Relaxed structures: RbMgH2F

One point defect at a time was put into RbMgH2F: Mg vacancy; H interstitial; Mg interstitial. The perfect cell has 40 atoms. Its lattice was held, and the atoms relaxed.

A neutral Mg vacancy in RbMgH2F (P4/mmm), 40-atom cell, spin-polarized, relaxed in r2SCAN:
{"group": "I4/mmm", "cell": {"a": 11.531, "c": 8.198}, "sites": [["F", "4d", 0, 0.5, 0.25], ["F", "4e", 0, 0, 0.2708], ["F", "8f", 0.25, 0.25, 0.25], ["H", "8h", 0.126, 0.126, 0.5], ["H", "8h", 0.1422, 0.1422, 0], ["H", "16l", 0.1232, 0.375, 0.5], ["Mg", "2b", 0, 0, 0.5], ["Mg", "4c", 0, 0.5, 0], ["Mg", "8h", 0.2425, 0.2425, 0.5], ["Rb", "16n", 0, 0.2396, 0.2401]]}

A neutral Mg vacancy in RbMgH2F (P4/mmm), 40-atom cell, spin-polarized, relaxed in PBEsol:
{"group": "I4/mmm", "cell": {"a": 11.486, "c": 8.178}, "sites": [["F", "4d", 0, 0.5, 0.25], ["F", "4e", 0, 0, 0.2696], ["F", "8f", 0.25, 0.25, 0.25], ["H", "8h", 0.1259, 0.1259, 0.5], ["H", "8h", 0.1412, 0.1412, 0], ["H", "16l", 0.1225, 0.3748, 0.5], ["Mg", "2b", 0, 0, 0.5], ["Mg", "4c", 0, 0.5, 0], ["Mg", "8h", 0.2435, 0.2435, 0.5], ["Rb", "16n", 0, 0.2391, 0.2393]]}

A neutral H interstitial in RbMgH2F (P4/mmm), 40-atom cell, relaxed in r2SCAN:
{"group": "Fmmm", "cell": {"a": 8.198, "b": 16.307, "c": 16.307}, "sites": [["F", "16j", 0.25, 0.25, 0.125], ["F", "16n", 0.2454, 0, 0.376], ["H", "4a", 0, 0, 0], ["H", "8c", 0, 0.25, 0.25], ["H", "8h", 0, 0.0234, 0.5], ["H", "8h", 0, 0.2482, 0.5], ["H", "8i", 0, 0, 0.2435], ["H", "16m", 0, 0.1208, 0.3774], ["H", "16m", 0, 0.1248, 0.1245], ["Mg", "8i", 0, 0, 0.1227], ["Mg", "8i", 0, 0, 0.3582], ["Mg", "16m", 0, 0.25, 0.3751], ["Rb", "16k", 0.25, 0.1272, 0.25], ["Rb", "16o", 0.2432, 0.1275, 0]]}

A neutral H interstitial in RbMgH2F (P4/mmm), 40-atom cell, relaxed in PBEsol:
{"group": "Fmm2", "cell": {"a": 8.178, "b": 16.243, "c": 16.243}, "sites": [["F", "16e", 0.2456, 0.1235, 0.3658], ["F", "16e", 0.25, 0.1251, 0.1159], ["H", "4a", 0, 0, 0.1176], ["H", "4a", 0, 0, 0.3418], ["H", "4a", 0, 0, 0.39], ["H", "4a", 0, 0, 0.6141], ["H", "4a", 0, 0, 0.8659], ["H", "8c", 0, 0.1215, 0.2449], ["H", "8c", 0, 0.1215, 0.4868], ["H", "8c", 0, 0.1246, 0.741], ["H", "8c", 0, 0.1246, 0.9907], ["H", "8c", 0, 0.2434, 0.8659], ["H", "8c", 0, 0.25, 0.1159], ["Mg", "8c", 0, 0.1224, 0.8659], ["Mg", "8c", 0, 0.1249, 0.6157], ["Mg", "8c", 0, 0.1249, 0.116], ["Mg", "8c", 0, 0.1412, 0.3659], ["Rb", "8b", 0.25, 0.25, 0.2388], ["Rb", "8b", 0.25, 0.25, 0.4929], ["Rb", "8d", 0.2423, 0, 0.9936], ["Rb", "8d", 0.2424, 0, 0.7381]]}

A neutral Mg interstitial in RbMgH2F (P4/mmm), 40-atom cell, relaxed in r2SCAN:
41
Lattice="0 0 8.1981 8.1535 0 4.0991 0 8.1535 4.0991" pbc="T T T"
Rb 0.039 0.014 0.104
Mg 2.824 1.253 2.559
Rb 0.015 0.039 3.995
F 6.118 2.039 4.1
F 2.039 6.116 4.099
F 2.449 1.628 4.372
H 0.013 2.025 5.988
H 2.052 4.064 5.988
Mg 2.038 2.039 6.147
H 7.745 2.361 6.055
H 6.009 4.152 6.121
Mg 2.138 5.965 6.145
Mg 6.115 6.116 6.149
Mg 5.966 2.138 6.153
H 4.152 6.009 6.176
H 2.361 7.743 6.247
H 2.026 0.013 6.307
H 4.064 2.051 6.307
F 1.624 2.453 7.92
F 6.114 2.038 8.198
Rb 8.11 4.121 8.197
F 2.038 6.113 8.199
F 6.171 6.059 8.23
Rb 4.063 4.037 8.302
Rb 4.329 7.901 8.386
Mg 1.255 2.822 9.734
Mg 6.265 1.938 10.244
H 6.095 4.082 10.226
H 1.716 4.485 10.154
Mg 6.115 6.115 10.248
H 8.148 6.135 10.226
H 4.487 1.716 10.346
H 4.082 6.094 10.27
Mg 1.939 6.264 10.252
H 6.136 8.148 10.27
Rb 7.9 4.331 12.112
Rb 4.038 4.062 12.193
F 6.058 6.172 12.265
Rb 4.12 8.11 12.298
H 8.078 6.222 14.32
H 6.222 8.078 14.374

A neutral Mg interstitial in RbMgH2F (P4/mmm), 40-atom cell, relaxed in PBEsol:
41
Lattice="0 0 8.1781 8.1216 0 4.089 0 8.1216 4.089" pbc="T T T"
Rb 0.04 0.01 0.108
Mg 2.818 1.243 2.529
Rb 0.011 0.04 3.98
F 2.031 6.093 4.09
F 2.443 1.618 4.347
H 0.025 2.02 5.962
H 2.041 4.036 5.962
Mg 2.03 2.031 6.132
Mg 5.932 2.121 6.138
H 7.72 2.303 6.076
H 5.993 4.129 6.101
Mg 2.121 5.93 6.129
Mg 6.091 6.092 6.134
H 4.129 5.992 6.166
H 2.303 7.716 6.199
H 2.021 0.025 6.301
H 4.036 2.04 6.301
F 1.613 2.448 7.914
F 6.09 2.03 8.179
Rb 8.073 4.109 8.18
F 6.15 6.033 8.206
F 2.03 6.088 8.179
Rb 4.051 4.021 8.287
Rb 4.315 7.868 8.362
Mg 1.244 2.817 9.732
Mg 6.253 1.94 10.218
H 6.075 4.066 10.203
H 1.758 4.462 10.165
H 4.065 6.074 10.243
Mg 6.091 6.092 10.222
H 8.117 6.108 10.203
Mg 1.94 6.251 10.227
H 6.108 8.117 10.243
H 4.466 1.757 10.288
Rb 7.865 4.318 12.086
Rb 4.021 4.05 12.158
F 6.031 6.151 12.239
F 6.094 2.031 12.268
Rb 4.109 8.073 12.266
H 8.053 6.19 14.279
H 6.19 8.053 14.344
